Trigonal NaBS2 from first principles

This crystal was built from LiBSe2 (R3m; itself made from ZnTe by substitution) by replacing Se by S, then replacing Li by Na.

Method
GPAW relaxed the cell in PBE, with GPAW's PBE PAW data sets, plane waves to 500 eV, Gaussian smearing of 0.02 eV. That geometry also served for the hybrid HSE06@PBE (GPAW) and SCAN (VASP). A copy was also relaxed with the machine-learned potential PET-OMAD-S.

Computing times, on virtual CPUs of a shared server
Method | k-points | One run
PBE (GPAW) | 9×9×9 | 85 s on 2 CPUs
SCAN (VASP) | 9×9×9 | not given
HSE06@PBE (GPAW) | 5×5×5 | 3.7 min on 2 CPUs
PET-OMAD-S | n/a | under 1 s on 1 CPU
One run is the wall time to compute the 4-atom cell from scratch, at fixed geometry with those k-points, plus any analysis of its bands, orbitals and charges, which differs between methods.

A machine-learned potential finds that this structure, once disturbed, distorts and gains at least 374 meV per atom. The formation energy's elemental references include the S8 molecule.

Structure
The crystal is trigonal (R3m). Its primitive cell in extended XYZ format, in Å:
4
Lattice="-3.4487 0 0 1.7243 -2.9866 0 1.7243 0.9955 7.0066" pbc="T T T"
Na 0 0 5.393
B 0 -1.991 1.996
S 0 -1.991 3.734
S -1.724 -0.996 1.139

Na has 4 S at 2.59 to 2.75 Å; B has 4 S at 1.74 to 2.17 Å.

Stability
At 0 K, PET-OMAD-S finds it unstable against strain.

Properties
Property | Method and value
Band gap (eV) | PBE gives 0.57, HSE06@PBE gives 1.50, SCAN gives 0.87
Formation energy (eV/atom) | PBE gives −0.315, PET-OMAD-S gives −0.345
Volume per atom (Å³) | PBE gives 18.04, PET-OMAD-S gives 17.51
Harmonic-mean electron mass (m_e) | PBE gives 0.199, SCAN gives 0.228

In PBE the gap is direct; the valence edge is mainly S p; the conduction edge is mainly S s and B s.